Relaxed structures: SnSi7Ge8

One point defect at a time was put into SnSi7Ge8: Sn-on-Si antisite (site 2 of 4); Si vacancy (site 4 of 4); Ge vacancy (site 3 of 4). The perfect cell has 32 atoms. Its lattice was held, and the atoms relaxed.

SnSi7Ge8 (Amm2), relaxed in r2SCAN:
{"group": "Amm2", "cell": {"a": 7.948, "b": 7.942, "c": 11.213}, "sites": [["Ge", "4c", 0.2501, 0, 0.8755], ["Ge", "4c", 0.2668, 0, 0.3685], ["Ge", "4d", 0, 0.236, 0.1338], ["Ge", "4e", 0.5, 0.2477, 0.6223], ["Si", "2a", 0, 0, 0.0013], ["Si", "2b", 0.5, 0, 0.4993], ["Si", "2b", 0.5, 0, 0.9999], ["Si", "8f", 0.2546, 0.2499, 0.2499], ["Sn", "2a", 0, 0, 0.4997]]}

SnSi7Ge8 (Amm2), relaxed in PBEsol:
{"group": "Amm2", "cell": {"a": 7.941, "b": 7.934, "c": 11.194}, "sites": [["Ge", "4c", 0.2501, 0, 0.8756], ["Ge", "4c", 0.267, 0, 0.3683], ["Ge", "4d", 0, 0.2359, 0.134], ["Ge", "4e", 0.5, 0.2476, 0.6223], ["Si", "2a", 0, 0, 0.0011], ["Si", "2b", 0.5, 0, 0.4994], ["Si", "2b", 0.5, 0, 0], ["Si", "8f", 0.2546, 0.2498, 0.7499], ["Sn", "2a", 0, 0, 0.4995]]}

A neutral Sn-on-Si antisite (site 2 of 4) in SnSi7Ge8 (Amm2), 32-atom cell, relaxed in r2SCAN:
32
Lattice="0 -7.9425 0 7.948 0 0 0 0 11.2133" pbc="T T T"
Ge 4.081 -2.005 1.267
Ge 3.978 -5.936 1.373
Ge 7.822 -1.862 1.405
Ge 0.004 -6.066 1.509
Si 2.028 -5.953 2.813
Si 5.926 -5.96 2.802
Sn 2.018 -1.993 2.802
Si 5.909 -1.987 2.792
Ge 5.822 -0.003 4.126
Ge 2.127 -7.826 4.23
Ge 5.956 -3.976 4.208
Ge 1.981 -4.086 4.313
Si 3.998 -7.923 5.632
Sn 7.927 -7.931 5.623
Si 3.988 -3.992 5.634
Si 7.927 -3.997 5.649
Ge 3.997 -5.974 7.009
Ge 3.976 -1.969 6.981
Ge 7.934 -5.853 7.133
Ge 0.003 -2.1 7.105
Si 2.025 -5.956 8.412
Si 5.93 -5.955 8.409
Si 2.024 -1.987 8.409
Si 5.929 -1.984 8.406
Ge 2.121 -3.97 9.74
Ge 5.834 -3.986 9.71
Ge 5.96 -7.919 9.789
Ge 1.987 0 9.816
Si 3.992 -7.924 11.183
Si 7.927 -7.915 11.198
Si 3.998 -3.99 11.174
Sn 7.934 -3.987 11.189

A neutral Sn-on-Si antisite (site 2 of 4) in SnSi7Ge8 (Amm2), 32-atom cell, relaxed in PBEsol:
32
Lattice="0 -7.9339 0 7.9407 0 0 0 0 11.1937" pbc="T T T"
Ge 4.079 -2.003 1.262
Ge 3.975 -5.93 1.37
Ge 7.813 -1.859 1.403
Ge 0.005 -6.061 1.509
Si 5.92 -5.953 2.797
Si 2.028 -5.943 2.806
Sn 2.018 -1.992 2.797
Si 5.902 -1.988 2.789
Ge 5.813 -0.005 4.116
Ge 2.127 -7.816 4.223
Ge 5.95 -3.973 4.201
Ge 1.979 -4.083 4.308
Si 3.995 -7.915 5.625
Sn 7.918 -7.922 5.611
Si 3.985 -3.987 5.625
Si 7.918 -3.992 5.638
Ge 3.994 -5.968 6.997
Ge 3.972 -1.967 6.969
Ge 7.929 -5.845 7.123
Ge 0.003 -2.098 7.094
Si 2.025 -5.952 8.397
Si 5.925 -5.949 8.394
Si 2.023 -1.983 8.394
Si 5.923 -1.979 8.392
Ge 2.119 -3.967 9.721
Ge 5.827 -3.98 9.69
Ge 5.955 -7.91 9.772
Ge 1.985 0 9.8
Si 3.989 -7.914 11.164
Si 7.92 -7.905 11.176
Si 3.993 -3.987 11.155
Sn 7.926 -3.984 11.169

A neutral Si vacancy (site 4 of 4) in SnSi7Ge8 (Amm2), 32-atom cell, relaxed in r2SCAN:
{"group": "Pmm2", "cell": {"a": 7.942, "b": 7.948, "c": 11.213}, "sites": [["Ge", "2e", 0.2287, 0, 0.1407], ["Ge", "2e", 0.2602, 0, 0.6287], ["Ge", "2f", 0.2535, 0.5, 0.1198], ["Ge", "2f", 0.2575, 0.5, 0.6212], ["Ge", "2g", 0, 0.2503, 0.874], ["Ge", "2g", 0, 0.3105, 0.381], ["Ge", "2h", 0.5, 0.2493, 0.3723], ["Ge", "2h", 0.5, 0.2616, 0.8686], ["Si", "1a", 0, 0, 0.0011], ["Si", "1b", 0, 0.5, 0.9984], ["Si", "1c", 0.5, 0, 0.4994], ["Si", "1d", 0.5, 0.5, 0.4941], ["Si", "1d", 0.5, 0.5, 0.995], ["Si", "4i", 0.2435, 0.2606, 0.2534], ["Si", "4i", 0.2495, 0.2523, 0.7469], ["Sn", "1a", 0, 0, 0.4886], ["Sn", "1c", 0.5, 0, 0.01]]}

A neutral Si vacancy (site 4 of 4) in SnSi7Ge8 (Amm2), 32-atom cell, relaxed in PBEsol:
{"group": "Pmm2", "cell": {"a": 7.934, "b": 7.941, "c": 11.194}, "sites": [["Ge", "2e", 0.2286, 0, 0.1409], ["Ge", "2e", 0.2596, 0, 0.6297], ["Ge", "2f", 0.2375, 0.5, 0.611], ["Ge", "2f", 0.2518, 0.5, 0.1222], ["Ge", "2g", 0, 0.2503, 0.8737], ["Ge", "2g", 0, 0.3155, 0.3915], ["Ge", "2h", 0.5, 0.2507, 0.3729], ["Ge", "2h", 0.5, 0.2653, 0.866], ["Si", "1a", 0, 0, 0.9999], ["Si", "1b", 0, 0.5, 0.9988], ["Si", "1c", 0.5, 0, 0.4986], ["Si", "1d", 0.5, 0.5, 0.4976], ["Si", "1d", 0.5, 0.5, 0.9976], ["Si", "4i", 0.2404, 0.2596, 0.2561], ["Si", "4i", 0.2473, 0.2559, 0.7442], ["Sn", "1a", 0, 0, 0.4855], ["Sn", "1c", 0.5, 0, 0.0057]]}

A neutral Ge vacancy (site 3 of 4) in SnSi7Ge8 (Amm2), 32-atom cell, relaxed in r2SCAN:
31
Lattice="0 -7.9425 0 7.948 0 0 0 0 11.2133" pbc="T T T"
Sn 0 -4.038 0.07
Ge 3.974 -5.995 1.298
Ge 3.974 -2.081 1.298
Ge 0 -6.195 1.531
Ge 0 -1.882 1.53
Si 2.071 -6.083 2.795
Si 5.877 -6.083 2.795
Si 2.072 -2.002 2.798
Si 5.876 -2.002 2.798
Ge 1.982 -4.046 4.129
Ge 5.966 -4.046 4.129
Ge 2.476 -0.071 4.231
Ge 5.472 -0.071 4.231
Sn 0 -0.068 5.428
Si 3.974 -4.066 5.504
Si 0 -4.035 5.552
Ge 3.974 -2.115 6.914
Ge 0 -5.94 6.996
Si 3.974 -5.862 6.998
Ge 0 -2.132 7.004
Si 2.017 -6.014 8.321
Si 5.931 -6.014 8.321
Si 2.007 -2.045 8.326
Si 5.941 -2.045 8.326
Ge 2.077 -4.029 9.698
Ge 5.871 -4.029 9.698
Ge 1.996 -0.06 9.748
Ge 5.952 -0.06 9.748
Si 3.974 -4.037 11.111
Si 0 -0.062 11.171
Si 3.974 -0.066 11.15

A neutral Ge vacancy (site 3 of 4) in SnSi7Ge8 (Amm2), 32-atom cell, relaxed in PBEsol:
31
Lattice="0 -7.9339 0 7.9407 0 0 0 0 11.1937" pbc="T T T"
Sn 0 -4.031 0.027
Ge 3.97 -6.004 1.326
Ge 3.97 -2.062 1.326
Ge 0 -6.191 1.529
Ge 0 -1.874 1.529
Si 2.06 -6.104 2.825
Si 5.88 -6.104 2.825
Si 2.063 -1.966 2.83
Si 5.878 -1.966 2.83
Ge 1.987 -4.04 4.124
Ge 5.954 -4.04 4.124
Ge 2.51 -0.067 4.364
Ge 5.431 -0.067 4.364
Sn 0 -0.069 5.384
Si 3.97 -4.061 5.52
Si 0 -4.031 5.534
Ge 3.97 -1.969 6.779
Si 3.97 -6.014 6.855
Ge 0 -5.941 6.993
Ge 0 -2.125 7.003
Si 2.046 -6.028 8.271
Si 5.894 -6.028 8.271
Si 2.036 -2.026 8.279
Si 5.905 -2.026 8.279
Ge 2.104 -4.028 9.649
Ge 5.836 -4.028 9.649
Ge 1.996 -0.061 9.724
Ge 5.944 -0.061 9.724
Si 3.97 -4.032 11.122
Si 0 -0.062 11.132
Si 3.97 -0.066 11.136
